Relaxed structures: Mo3CP2

In Mo3CP2, one C atom in 4 was replaced by B, O or S. All runs used one cell of 24 atoms, in which the atoms and the lattice relaxed.

B substituting for C in Mo3CP2 (R32), 1 in 4, relaxed in PBEsol:
{"group": "R32", "cell": {"a": 10.804, "c": 9.192}, "sites": [["B", "3a", 0, 0, 0], ["C", "9d", 0, 0.5, 0], ["Mo", "9e", 0, 0.1774, 0.5], ["Mo", "9e", 0, 0.6775, 0.5], ["Mo", "18f", 0.0109, 0.1692, 0.1695], ["P", "6c", 0, 0, 0.3417], ["P", "18f", 0.0021, 0.501, 0.6579]]}

O substituting for C in Mo3CP2 (R32), 1 in 4, relaxed in PBEsol:
{"group": "R32", "cell": {"a": 10.796, "c": 9.2}, "sites": [["C", "9e", 0, 0.4974, 0.5], ["Mo", "9d", 0, 0.179, 0], ["Mo", "9d", 0, 0.6781, 0], ["Mo", "18f", 0.013, 0.1699, 0.6715], ["O", "3b", 0, 0, 0.5], ["P", "6c", 0, 0, 0.1558], ["P", "18f", 0.0014, 0.5009, 0.157]]}

S substituting for C in Mo3CP2 (R32), 1 in 4, relaxed in PBEsol:
{"group": "R32", "cell": {"a": 10.879, "c": 9.242}, "sites": [["C", "9e", 0, 0.4996, 0.5], ["Mo", "9d", 0, 0.1763, 0], ["Mo", "9d", 0, 0.6776, 0], ["Mo", "18f", 0.0121, 0.1747, 0.6715], ["P", "6c", 0, 0, 0.1586], ["P", "18f", 0.0007, 0.5014, 0.8412], ["S", "3b", 0, 0, 0.5]]}
